Relaxed structures: Li2CuSb

In Li2CuSb, every Sb atom was replaced by P, As or Bi. Each began in the structure of Li2CuSb, and the atoms and the lattice relaxed within its symmetry.

Li2CuAs (Fm-3m), held on the lattice of Li2CuSb, relaxed in PBEsol (VASP):
{"group": "Fm-3m", "cell": {"a": 6.25}, "sites": [["As", "4a", 0, 0, 0], ["Cu", "4b", 0, 0, 0.5], ["Li", "8c", 0.25, 0.25, 0.25]]}
